Relaxed structures: CoPt

The amount of Ir in CoPt was varied, by putting it in place of one Pt atom in cells of 32, 16 and 8 atoms. In each cell the atoms and the lattice relaxed.

CoPt (P4/mmm), spin-polarized, relaxed in HSE06 (our DFT code) (doubtful: it relaxed to a cell whose proportions differ from the given one's by over 8%):
{"group": "P4/mmm", "cell": {"a": 2.842, "c": 3.522}, "sites": [["Co", "1a", 0, 0, 0], ["Pt", "1d", 0.5, 0.5, 0.5]]}

Ir substituting for Pt in CoPt (P4/mmm), 6.25% Ir, spin-polarized, relaxed in PBEsol (our DFT code):
{"group": "I4/mmm", "cell": {"a": 7.512, "c": 14.657}, "sites": [["Co", "16n", 0, 0.2471, 0.3756], ["Co", "16n", 0, 0.2497, 0.1249], ["Ir", "2b", 0, 0, 0.5], ["Pt", "2a", 0, 0, 0], ["Pt", "4c", 0, 0.5, 0], ["Pt", "4d", 0, 0.5, 0.25], ["Pt", "4e", 0, 0, 0.2495], ["Pt", "8f", 0.25, 0.25, 0.25], ["Pt", "8h", 0.2494, 0.2494, 0.5]]}

Ir substituting for Pt in CoPt (P4/mmm), 6.25% Ir, spin-polarized, relaxed in HSE06 (our DFT code):
{"group": "I4/mmm", "cell": {"a": 7.924, "c": 14.394}, "sites": [["Co", "16n", 0, 0.2486, 0.1255], ["Co", "16n", 0, 0.249, 0.3764], ["Ir", "2b", 0, 0, 0.5], ["Pt", "2a", 0, 0, 0], ["Pt", "4c", 0, 0.5, 0], ["Pt", "4d", 0, 0.5, 0.25], ["Pt", "4e", 0, 0, 0.2504], ["Pt", "8f", 0.25, 0.25, 0.25], ["Pt", "8h", 0.2492, 0.2492, 0]]}

Ir substituting for Pt in CoPt (P4/mmm), 6.25% Ir, spin-polarized, relaxed in HISS (our DFT code) (doubtful: it relaxed to a cell whose proportions differ from the given one's by over 8%):
{"group": "I4/mmm", "cell": {"a": 7.998, "c": 14.212}, "sites": [["Co", "16n", 0, 0.2482, 0.1255], ["Co", "16n", 0, 0.2484, 0.3765], ["Ir", "2b", 0, 0, 0.5], ["Pt", "2a", 0, 0, 0], ["Pt", "4c", 0, 0.5, 0], ["Pt", "4d", 0, 0.5, 0.25], ["Pt", "4e", 0, 0, 0.2505], ["Pt", "8f", 0.25, 0.25, 0.25], ["Pt", "8h", 0.2485, 0.2485, 0]]}

Ir substituting for Pt in CoPt (P4/mmm), 12.5% Ir, spin-polarized, relaxed in PBEsol (our DFT code):
{"group": "I4/mmm", "cell": {"a": 7.514, "c": 7.308}, "sites": [["Co", "16n", 0, 0.2469, 0.2508], ["Ir", "2b", 0, 0, 0.5], ["Pt", "2a", 0, 0, 0], ["Pt", "4c", 0, 0.5, 0], ["Pt", "8h", 0.2493, 0.2493, 0.5]]}

Ir substituting for Pt in CoPt (P4/mmm), 12.5% Ir, spin-polarized, relaxed in HSE06 (our DFT code):
{"group": "I4/mmm", "cell": {"a": 7.932, "c": 7.173}, "sites": [["Co", "16n", 0, 0.2469, 0.2529], ["Ir", "2b", 0, 0, 0.5], ["Pt", "2a", 0, 0, 0], ["Pt", "4c", 0, 0.5, 0], ["Pt", "8h", 0.2498, 0.2498, 0]]}

Ir substituting for Pt in CoPt (P4/mmm), 25% Ir, spin-polarized, relaxed in PBEsol (our DFT code):
{"group": "I4/mmm", "cell": {"a": 5.311, "c": 7.259}, "sites": [["Co", "8f", 0.25, 0.25, 0.25], ["Ir", "2b", 0, 0, 0.5], ["Pt", "2a", 0, 0, 0], ["Pt", "4c", 0, 0.5, 0]]}

Ir substituting for Pt in CoPt (P4/mmm), 25% Ir, spin-polarized, relaxed in WC (GPAW):
{"group": "I4/mmm", "cell": {"a": 5.324, "c": 7.292}, "sites": [["Co", "8f", 0.25, 0.25, 0.25], ["Ir", "2b", 0, 0, 0.5], ["Pt", "2a", 0, 0, 0], ["Pt", "4c", 0, 0.5, 0]]}
